Orthorhombic CdMg3S2Se2 from first principles

This crystal was built from CdZn3S2Se2 (Cmm2; itself made from CdZn3S4 by substitution) by replacing Zn by Mg.

We optimised the atoms and lattice with plane-wave PBEsol in VASP, keeping the symmetry. We then ran the hybrid HSE06@PBE (GPAW) and r2SCAN (GPAW) on the result. For comparison we relaxed it with the machine-learned potential PET-OMat-S.

Computing times, on virtual CPUs of a shared server
Method | k-points | One run
PBEsol (VASP) | 4×4×4 | not given
r2SCAN (GPAW) | 4×4×4 | 5.1 min on 4 CPUs
HSE06@PBE (GPAW) | 2×2×2 | 62 s on 2 CPUs
PET-OMat-S | n/a | under 1 s on 1 CPU
One run is the wall time to compute the 8-atom cell from scratch, at fixed geometry with those k-points, plus any analysis of its bands, orbitals and charges, which differs between methods.

The formation energy's elemental references include the S8 molecule.

Property | Method and value
Band gap (eV) | PBEsol gives 2.10, HSE06@PBE gives 3.13, r2SCAN gives 2.79
Formation energy (eV/atom) | PBEsol gives −1.126, PET-OMat-S gives −1.153
Volume per atom (Å³) | PBEsol gives 24.78, PET-OMat-S gives 25.68
Mean static permittivity | PBEsol gives 7.6
Bulk modulus (GPa) | PBEsol gives 54, PET-OMat-S gives 49
Harmonic-mean electron mass (m_e) | PBEsol gives 0.197
Long-wavelength refractive index | PBEsol gives 2.22
Shear modulus (GPa) | PBEsol gives 16, PET-OMat-S gives 17

In PBEsol the gap is direct; the valence edge is mainly Se p and S p.

At 0 K, PBEsol finds no imaginary vibration at the zone centre.

The crystal is orthorhombic (Cmm2). Its primitive cell in extended XYZ format, in Å:
8
Lattice="4.1277 -4.1222 0 -4.1277 -4.1222 0 0 0 -5.8261" pbc="T T T"
S -2.025 -4.122 -1.491
S 2.025 -4.122 -1.491
Mg 2.064 -2.061 -2.835
Mg -2.064 -2.061 -2.835
Mg 0 -4.122 -0.095
Se 0 -6.129 -4.339
Se 0 -2.115 -4.339
Cd 0 0 -0.053

Mg has 2 S at 2.46 and 2 Se at 2.55 Å; Cd has 2 S at 2.55 and 2 Se at 2.62 Å.